Crystal record: La2Br3ClI2 (Pm)

La2Br3ClI2 was built from LaBr2I (P21/m) by replacing 25% of the Br by Cl in an ordered pattern.

The geometry is from r2SCAN (our DFT code, 500 eV cutoff) under symmetry constraints. Single-point runs followed with the hybrid HSE06 (Quantum ESPRESSO). Values from PBEsol (our DFT code) follow a separate relaxation.

Computing times, on virtual CPUs of a shared AMD EPYC server
Method | k-points | One run
r2SCAN (our DFT code) | 3×5×3 | 66 s on 1 CPU
PBEsol (our DFT code) | 3×5×3 | 25 s on 1 CPU
r2SCAN+D4 (our DFT code) | 3×5×3 | 31 s on 1 CPU
HSE06 (Quantum ESPRESSO) | 2×3×2 | not given
One run is the wall time to compute the 8-atom cell from scratch, at fixed geometry with those k-points, plus any analysis of its bands, orbitals and charges, which differs between methods.

Spin-orbit coupling is left out of the properties listed below, though the crystal holds I. The formation energy's elemental references include the Br2 molecule and the I2 molecule.

The crystal is monoclinic (Pm). Its primitive cell in POSCAR format:
La2Br3ClI2
1.0
7.8883 0 0.1631
0 4.55 0
-3.6032 0 7.3659
Cl Br I La
1 3 2 2
Direct
0.0782 0.75 0.6694
0.9037 0.25 0.3158
0.6003 0.75 0.4064
0.3971 0.25 0.6025
0.7768 0.75 0.9283
0.2312 0.25 0.0697
0.1781 0.75 0.3442
0.8346 0.25 0.6638

Property | Method and value
Band gap (eV) | r2SCAN gives 2.97, HSE06 gives 3.98, PBEsol gives 2.60
Formation energy (eV/atom) | r2SCAN gives −2.333, PBEsol gives −2.112
Volume per atom (Å³) | r2SCAN gives 33.38, PBEsol gives 31.62
Mean static permittivity | r2SCAN gives 10.1, PBEsol gives 10.0

In r2SCAN the gap is direct; the valence edge is mainly I p; the conduction edge is mainly La f. LDA in the program GPAW has no result, as it didn't converge within the allowed steps.

At 0 K, r2SCAN finds no imaginary vibration at the zone centre. Its r2SCAN energy of mixing from LaBr2I and LaCl2I in the P21/m structure is +4 meV/atom.